Relaxed structures: ZrTe2

In ZrTe2, one Zr atom in 9 was replaced by Sc, Ti or Y. All runs used one cell of 27 atoms, in which the atoms and the lattice relaxed.

ZrTe2 (P-3m1), relaxed in rev-vdW-DF2 (VASP):
{"group": "P-3m1", "cell": {"a": 3.933, "c": 6.682}, "sites": [["Te", "2d", "1/3", "2/3", 0.271], ["Zr", "1a", 0, 0, 0]]}

Sc substituting for Zr in ZrTe2 (P-3m1), 1 in 9, relaxed in r2SCAN+D3(BJ) (VASP):
{"group": "R-3m", "cell": {"a": 11.974, "c": 20.073}, "sites": [["Sc", "3a", 0, 0, 0], ["Te", "18h", 0.1102, 0.5551, 0.7544], ["Te", "18h", 0.1111, 0.2222, 0.421], ["Te", "18h", 0.1111, 0.2222, 0.7548], ["Zr", "6c", 0, 0, 0.3335], ["Zr", "18f", 0, 0.3319, 0]]}

Sc substituting for Zr in ZrTe2 (P-3m1), 1 in 9, relaxed in rev-vdW-DF2 (VASP):
{"group": "R-3m", "cell": {"a": 11.849, "c": 19.959}, "sites": [["Sc", "3a", 0, 0, 0], ["Te", "18h", 0.1105, 0.5553, 0.7564], ["Te", "18h", 0.111, 0.2221, 0.4234], ["Te", "18h", 0.1111, 0.5555, 0.4238], ["Zr", "6c", 0, 0, 0.3333], ["Zr", "18f", 0, 0.3324, 0]]}

Ti substituting for Zr in ZrTe2 (P-3m1), 1 in 9, relaxed in r2SCAN+D3(BJ) (VASP):
{"group": "R-3m", "cell": {"a": 11.879, "c": 20.122}, "sites": [["Te", "18h", 0.1073, 0.2146, 0.086], ["Te", "18h", 0.1102, 0.5551, 0.0887], ["Te", "18h", 0.111, 0.222, 0.7549], ["Ti", "3a", 0, 0, 0], ["Zr", "6c", 0, 0, 0.3342], ["Zr", "18f", 0, 0.3322, 0]]}

Ti substituting for Zr in ZrTe2 (P-3m1), 1 in 9, relaxed in rev-vdW-DF2 (VASP):
{"group": "R-3m", "cell": {"a": 11.741, "c": 20.002}, "sites": [["Te", "18h", 0.1074, 0.2148, 0.0884], ["Te", "18h", 0.1102, 0.5551, 0.0911], ["Te", "18h", 0.111, 0.222, 0.7574], ["Ti", "3a", 0, 0, 0], ["Zr", "6c", 0, 0, 0.3341], ["Zr", "18f", 0, 0.3324, 0]]}

Y substituting for Zr in ZrTe2 (P-3m1), 1 in 9, relaxed in r2SCAN+D3(BJ) (VASP):
{"group": "R-3m", "cell": {"a": 12.06, "c": 20.1}, "sites": [["Te", "18h", 0.1009, 0.5504, 0.7559], ["Te", "18h", 0.1104, 0.2208, 0.42], ["Te", "18h", 0.1107, 0.5554, 0.4212], ["Y", "3a", 0, 0, 0], ["Zr", "6c", 0, 0, 0.3323], ["Zr", "18f", 0, 0.3333, 0]]}

Y substituting for Zr in ZrTe2 (P-3m1), 1 in 9, relaxed in rev-vdW-DF2 (VASP):
{"group": "R-3m", "cell": {"a": 11.936, "c": 19.986}, "sites": [["Te", "18h", 0.1013, 0.5507, 0.758], ["Te", "18h", 0.1104, 0.2207, 0.4224], ["Te", "18h", 0.1107, 0.5553, 0.4234], ["Y", "3a", 0, 0, 0], ["Zr", "6c", 0, 0, 0.3323], ["Zr", "18f", 0, 0.3337, 0]]}
